Crystal record: InAl2GaN2Sb2 (Pm)

This crystal was built from InGa3As2Sb2 (Pm; itself made from GaAs by substitution) by replacing 66.7% of the Ga by Al in an ordered pattern, then replacing As by N.

Method
The geometry is from r2SCAN (our DFT code, 500 eV cutoff) under symmetry constraints. Values from the hybrid HSE06 (our DFT code) and PBEsol (our DFT code) follow a separate relaxation.

Computing times, on virtual CPUs of a shared AMD EPYC server
Method | k-points | One run
r2SCAN (our DFT code) | 5×9×5 | 98 s on 1 CPU
PBEsol (our DFT code) | 5×9×5 | 68 s on 1 CPU
r2SCAN+D3(BJ)+SOC (our DFT code) | 5×9×5 | 1.9 min on 2 CPUs
MS0 (VASP) | 5×9×5 | not given
HISS (our DFT code) | 5×9×5 | 1.7 min on 4 CPUs
HSE06 (our DFT code) | 5×9×5 | 2 min on 4 CPUs
One run is the wall time to compute the 8-atom cell from scratch, at fixed geometry with those k-points, plus any analysis of its bands, orbitals and charges, which differs between methods.

HSE06 tends to make a metal's bands too wide and its moments too large, so a GGA is often nearer to measurement. The density of states is a broadened average over interpolated bands, and can be 20% or more from the value at the Fermi level itself.

Structure
The crystal is monoclinic (Pm). Its primitive cell in JSON:
{"lattice_angstrom": [[-0.0509, 6.0645, 0.0], [0.0, 0.0, -3.866], [-6.7125, 0.0478, 0.0]], "species": ["Al", "Al", "Ga", "N", "N", "In", "Sb", "Sb"], "fractional": [[0.4471, 0.0, 0.9011], [0.9421, 0.0, 0.11], [0.556, 0.5, 0.2611], [0.1366, 0.0, 0.8894], [0.631, 0.0, 0.1261], [0.0615, 0.5, 0.7304], [0.6073, 0.5, 0.6652], [0.1224, 0.5, 0.3168]]}

Properties
Property | r2SCAN | HSE06 | PBEsol
Formation energy (eV/atom) | −0.299 | −0.235 | −0.224
Volume per atom (Å³) | 19.67 | 19.53 | 19.45
Bulk modulus (GPa) | n/a | 87 | 83
Density of states at E_F (states/eV per atom) | 0.14 | 0.11 | 0.18
Shear modulus (GPa) | n/a | 38 | 31
Debye temperature from elasticity (K) | n/a | 327 | 298

It has no band gap in r2SCAN. It has none in HISS or HSE06 either.

Stability
At 0 K, r2SCAN finds no imaginary vibration at the zone centre.